Relaxed structures: Hf5Fe

A uniaxial stress strained Hf5Fe along [001]. Positive strain is tensile. The atoms and the rest of the lattice relaxed, so that the only stress is the imposed one.

Hf5Fe (C2/m), relaxed in r2SCAN (VASP):
{"group": "C2/m", "cell": {"a": 10.683, "b": 3.222, "c": 7.382, "beta": 110.16}, "sites": [["Fe", "2c", 0, 0, 0.5], ["Hf", "2a", 0, 0, 0], ["Hf", "4i", 0.1331, 0.5, 0.3682], ["Hf", "4i", 0.1754, 0.5, 0.8138]]}

Hf5Fe (C2/m), +0.5% uniaxial strain along [001], relaxed in r2SCAN (VASP):
{"group": "C2/m", "cell": {"a": 10.675, "b": 3.217, "c": 7.424, "beta": 110.3}, "sites": [["Fe", "2c", 0, 0, 0.5], ["Hf", "2a", 0, 0, 0], ["Hf", "4i", 0.1328, 0.5, 0.3685], ["Hf", "4i", 0.1758, 0.5, 0.8137]]}

Hf5Fe (C2/m), +0.5% uniaxial strain along [001], relaxed in PBEsol (VASP):
{"group": "C2/m", "cell": {"a": 10.562, "b": 3.193, "c": 7.32, "beta": 110.08}, "sites": [["Fe", "2c", 0, 0, 0.5], ["Hf", "2a", 0, 0, 0], ["Hf", "4i", 0.1335, 0.5, 0.3672], ["Hf", "4i", 0.1754, 0.5, 0.813]]}

Hf5Fe (C2/m), +1% uniaxial strain along [001], relaxed in r2SCAN (VASP):
{"group": "C2/m", "cell": {"a": 10.667, "b": 3.212, "c": 7.461, "beta": 110.43}, "sites": [["Fe", "2c", 0, 0, 0.5], ["Hf", "2a", 0, 0, 0], ["Hf", "4i", 0.1326, 0.5, 0.3687], ["Hf", "4i", 0.1761, 0.5, 0.8136]]}

Hf5Fe (C2/m), +1% uniaxial strain along [001], relaxed in PBEsol (VASP):
{"group": "C2/m", "cell": {"a": 10.556, "b": 3.187, "c": 7.356, "beta": 110.24}, "sites": [["Fe", "2c", 0, 0, 0.5], ["Hf", "2a", 0, 0, 0], ["Hf", "4i", 0.1333, 0.5, 0.3674], ["Hf", "4i", 0.1757, 0.5, 0.8129]]}

Hf5Fe (C2/m), +1.5% uniaxial strain along [001], relaxed in r2SCAN (VASP):
{"group": "C2/m", "cell": {"a": 10.66, "b": 3.206, "c": 7.498, "beta": 110.56}, "sites": [["Fe", "2c", 0, 0, 0.5], ["Hf", "2a", 0, 0, 0], ["Hf", "4i", 0.1324, 0.5, 0.3688], ["Hf", "4i", 0.1764, 0.5, 0.8136]]}

Hf5Fe (C2/m), +1.5% uniaxial strain along [001], relaxed in PBEsol (VASP):
{"group": "C2/m", "cell": {"a": 10.551, "b": 3.182, "c": 7.393, "beta": 110.38}, "sites": [["Fe", "2c", 0, 0, 0.5], ["Hf", "2a", 0, 0, 0], ["Hf", "4i", 0.1331, 0.5, 0.3675], ["Hf", "4i", 0.176, 0.5, 0.8127]]}

Hf5Fe (C2/m), +1.5% uniaxial strain along [001], other dimensions held, relaxed in r2SCAN (VASP):
{"group": "C2/m", "cell": {"a": 10.698, "b": 3.221, "c": 7.498, "beta": 110.44}, "sites": [["Fe", "2c", 0, 0, 0.5], ["Hf", "2a", 0, 0, 0], ["Hf", "4i", 0.1321, 0.5, 0.3691], ["Hf", "4i", 0.1763, 0.5, 0.8138]]}

Hf5Fe (C2/m), +1.5% uniaxial strain along [001], other dimensions held, relaxed in PBEsol (VASP):
{"group": "C2/m", "cell": {"a": 10.586, "b": 3.198, "c": 7.393, "beta": 110.2}, "sites": [["Fe", "2c", 0, 0, 0.5], ["Hf", "2a", 0, 0, 0], ["Hf", "4i", 0.1326, 0.5, 0.368], ["Hf", "4i", 0.1761, 0.5, 0.8131]]}
